HoCo2S4 (P4/nbm)

The starting structure is that of Al2BiSe4 (P4/nnc), with Bi replaced by Ho, Al replaced by Co, and Se replaced by S.

VASP relaxed the atoms and the lattice in PBE, with PBE PAW potentials (S, Co, Ho_3), a 520 eV cutoff, Gaussian smearing of 0.05 eV and 3×3×2 k-points along the computed cell's own vectors. The spins are collinear and spin–orbit coupling is left out, so no moment has an orbital part. An atom's moment is the part within a sphere round it, so the atoms' moments needn't add up to the cell's. In a test, such moments on V to Ni lay typically 0.2 to 0.4 μB from measured ordered moments. In a test, a search of spin orders like the one below ended with antiparallel spins for three in four known antiferromagnets, and with parallel ones for seven in eight ferromagnets.

Computing times, on virtual CPUs of a shared server
Method | k-points | Work | Runs | Total CPU time
PBE (VASP) | 3×3×2 | 1 cell of 28 atoms, relaxed | 16 | 12 h
A total includes any relaxation, mostly from another method's geometry, and further runs for band edges, spin states, other properties or references, whose cells and meshes can differ.

The atoms moved far, or the cell changed much in shape, as it relaxed. So its bonds may not be those of the starting structure. The 4f electrons of Ho are frozen in the core, as in Ho³⁺, so no computed moment includes theirs. By Hund's rules the free ion has 10 μB, from spin and orbit together, and a crystal's field can lower that. The PBE formation energy is against the pure elements, each relaxed by the same method. It includes the fitted corrections of Wang et al. (2021) that the Materials Project uses: −0.503 eV for each S. In a test on known compounds, such values lay typically 0.05 eV per atom from measured enthalpies, and over 0.18 in one case of ten. It doesn't show whether the crystal is stable against other compounds.

The crystal is tetragonal (P4/nbm). Its 28-atom cell in extended XYZ format, in Å:
28
Lattice="6.871 0 0 0 6.871 0 0 0 11.0838" pbc="T T T"
S 2.249 1.187 9.687
S 2.249 1.187 4.145
S 5.684 2.249 4.145
S 4.623 5.684 9.687
S 2.249 5.684 6.939
S 1.187 2.249 1.397
S 2.249 5.684 1.397
S 5.684 2.249 9.687
S 5.684 4.623 1.397
S 4.623 1.187 6.939
S 1.187 4.623 9.687
S 4.623 5.684 4.145
S 1.187 4.623 4.145
S 5.684 4.623 6.939
S 1.187 2.249 6.939
S 4.623 1.187 1.397
Co 0 3.436 8.313
Co 0 3.436 0
Co 0 3.436 2.771
Co 3.436 0 5.542
Co 3.436 0 2.771
Co 3.436 0 8.313
Co 0 3.436 5.542
Co 3.436 0 0
Ho 0 0 8.313
Ho 3.436 3.436 8.313
Ho 3.436 3.436 2.771
Ho 0 0 2.771

Spin moments in μB, without the 4f electrons of Ho, in the same order of atoms:
PBE: 0.00 0.00 0.00 0.00 0.00 0.00 0.00 0.00 0.00 0.00 0.00 0.00 0.00 0.00 0.00 0.00 1.07 −1.35 1.07 1.36 −1.07 −1.07 −1.35 1.36 0.00 0.00 0.00 0.00

Property | Method and value
Net spin moment of the 28-atom cell, without the 4f electrons of Ho | PBE gives 0.01 μB
Formation energy | PBE gives −1.093 eV/atom
Volume | PBE gives 18.69 Å³ per atom

In PBE the state given has antiparallel spins that cancel, and no gap or one of under 0.1 eV. Its spins started with sizes of 4 μB on Co. The crystal was first relaxed from a start with parallel spins, and two other patterns of signs were then tried at that geometry. The lower lay 19 meV per atom of Co below the first state, so it was relaxed in its turn and is the one given. The first had parallel spins, with a net moment of 0.91 μB for this cell. An order that wasn't tried may lie lower. The same was done from low starting moments on Co, which ended 8 meV per atom higher, with up to 0.3 μB on Co. The relaxation kept the symmetry of the atoms and their starting spins. Any distortions of under 0.02 Å were then averaged out. The crystal started in the space group P4/nnc and ended in P4/nbm. That change may belong to this one state at 0 K, and need not be seen in a sample.